Crystal record: LiVPtZn (F-43m)

This crystal was modelled from LiNbPtZn (F-43m) by replacing Nb by V.

How was it computed?
We optimised the atoms and lattice with plane-wave r2SCAN in VASP, keeping the symmetry. We then ran G0W0@r2SCAN (VASP) on the result. For comparison we relaxed it with PBEsol (Quantum ESPRESSO) and the machine-learned potential PET-OMat-S.

Computing times, on virtual CPUs of a shared Intel Xeon server
Method | k-points | One run
r2SCAN (VASP) | 8×8×8 | not given
PBEsol (Quantum ESPRESSO) | 8×8×8 | 4.1 min on 1 CPU
SCAN (GPAW) | 8×8×8 | not given
MVS (VASP) | 8×8×8 | not given
revM11 (VASP) | 4×4×4 | not given
HSE06 (Quantum ESPRESSO) | 4×4×4 | 7 min on 8 CPUs
G0W0@r2SCAN (VASP) | 4×4×4 | not given
PET-OMat-S | n/a | under 1 s on 1 CPU
PBEsol+DMFT (w2dynamics) | 18×18×18 | not given
One run is the wall time to compute the 4-atom cell from scratch, at fixed geometry with those k-points, plus any analysis of its bands, orbitals and charges, which differs between methods. DMFT's k-points and times are for primitive cells, which can have fewer atoms, and one run covers its bands and all the iterations of its loop.

The G0W0@r2SCAN gap is rough, as its basis and k-mesh aren't fully converged. Spin-orbit coupling is left out of the properties listed below, though the crystal holds Pt.

What does the calculation predict?
Property | r2SCAN | G0W0@r2SCAN | PBEsol | PET-OMat-S
Band gap (eV) | 0.24 | 0.58 | 0.04 | n/a
Formation energy (eV/atom) | −0.444 | n/a | −0.376 | −0.390
Volume per atom (Å³) | 13.35 | n/a | 13.09 | 13.57
Bulk modulus (GPa) | n/a | n/a | n/a | 155
Highest TO phonon at Γ (cm⁻¹) | n/a | n/a | 435 | 422

revM11 typically makes a semiconductor's gap 4.3 eV too wide. The hybrid revM11 in the program VASP disagrees on the band gap, giving 4.91 eV. Dynamical mean-field theory (PBEsol+DMFT in w2dynamics; U = 4.9 eV and J = 0.64 eV on V d) describes the paramagnet at 600 K. Such results depend on U and J. The paramagnet is a Fermi liquid. It has a mass enhancement of 1.3 and no large unscreened d moment.

What is known of its stability?
At 0 K, PBEsol finds no imaginary vibration at the zone centre.

Where are the atoms?
data_LiVPtZn
_symmetry_space_group_name_H-M 'F-43m'
_symmetry_Int_Tables_number 216
_cell_length_a 5.978
_cell_length_b 5.978
_cell_length_c 5.978
_cell_angle_alpha 90
_cell_angle_beta 90
_cell_angle_gamma 90
loop_
_atom_site_label
_atom_site_fract_x
_atom_site_fract_y
_atom_site_fract_z
Li1 0 0 0
Zn1 0.25 0.25 0.75
V1 0.25 0.25 0.25
Pt1 0 0 0.5